Hf2NiZn3 (P63/mmc)

The starting structure is that of Lu2CoGa3 (P63/mmc), with Co replaced by Ni, Lu replaced by Hf, and Ga replaced by Zn.

VASP relaxed the atoms and the lattice in PBE, with PBE PAW potentials (Ni_pv, Zn, Hf_pv), a 520 eV cutoff, Gaussian smearing of 0.1 eV and 4×4×4 k-points along the computed cell's own vectors. The spins are collinear and spin–orbit coupling is left out, so no moment has an orbital part. An atom's moment is the part within a sphere round it, so the atoms' moments needn't add up to the cell's.

Computing times, on virtual CPUs of a shared server
Method | k-points | Work | Runs | Total CPU time
PBE (VASP) | 4×4×4 | 1 cell of 24 atoms, relaxed | 6 | 6.9 h
A total includes any relaxation, mostly from another method's geometry, and further runs for band edges, spin states, other properties or references, whose cells and meshes can differ.

The PBE formation energy is against the pure elements, each relaxed by the same method, and has no fitted corrections. In a test on known compounds, such values lay typically 0.05 eV per atom from measured enthalpies, and over 0.18 in one case of ten. It doesn't show whether the crystal is stable against other compounds.

Property | Method and value
Net spin moment of the 24-atom cell | PBE gives 0.00 μB
Formation energy | PBE gives −0.268 eV/atom
Volume | PBE gives 16.22 Å³ per atom

In PBE the state given has no atom with a moment of 0.1 μB or more, and no gap or one of under 0.1 eV. Its spins started with sizes of 1.5 μB on Ni. The crystal was first relaxed from a start with parallel spins, and two other patterns of signs were then tried at that geometry. Both ended with much the same moments as the first. An order that wasn't tried may lie lower. The relaxation kept the symmetry of the atoms and their starting spins. Any distortions of under 0.02 Å were then averaged out.

The crystal is hexagonal (P63/mmc). Its 24-atom cell in fractional coordinates:
a, b, c = 8.445, 8.445, 6.304 Å; α, β, γ = 90°, 90°, 120°
Ni 0.6667 0.3333 0.5301
Ni 0.6667 0.3333 0.9699
Ni 0.3333 0.6667 0.4699
Ni 0.3333 0.6667 0.0301
Zn 0.336 0.168 0.5377
Zn 0.832 0.664 0.9623
Zn 0.832 0.168 0.9623
Zn 0.832 0.168 0.5377
Zn 0.832 0.664 0.5377
Zn 0.664 0.832 0.4623
Zn 0.168 0.336 0.4623
Zn 0.168 0.832 0.4623
Zn 0.336 0.168 0.9623
Zn 0.168 0.832 0.0377
Zn 0.664 0.832 0.0377
Zn 0.168 0.336 0.0377
Hf 0 0 0.75
Hf 0 0 0.25
Hf 0.0463 0.5231 0.75
Hf 0.4769 0.9537 0.75
Hf 0.4769 0.5231 0.75
Hf 0.9537 0.4769 0.25
Hf 0.5231 0.0463 0.25
Hf 0.5231 0.4769 0.25

Spin moments in μB, in the same order of atoms:
PBE: 0.00 0.00 0.00 0.00 0.00 0.00 0.00 0.00 0.00 0.00 0.00 0.00 0.00 0.00 0.00 0.00 0.00 0.00 0.00 0.00 0.00 0.00 0.00 0.00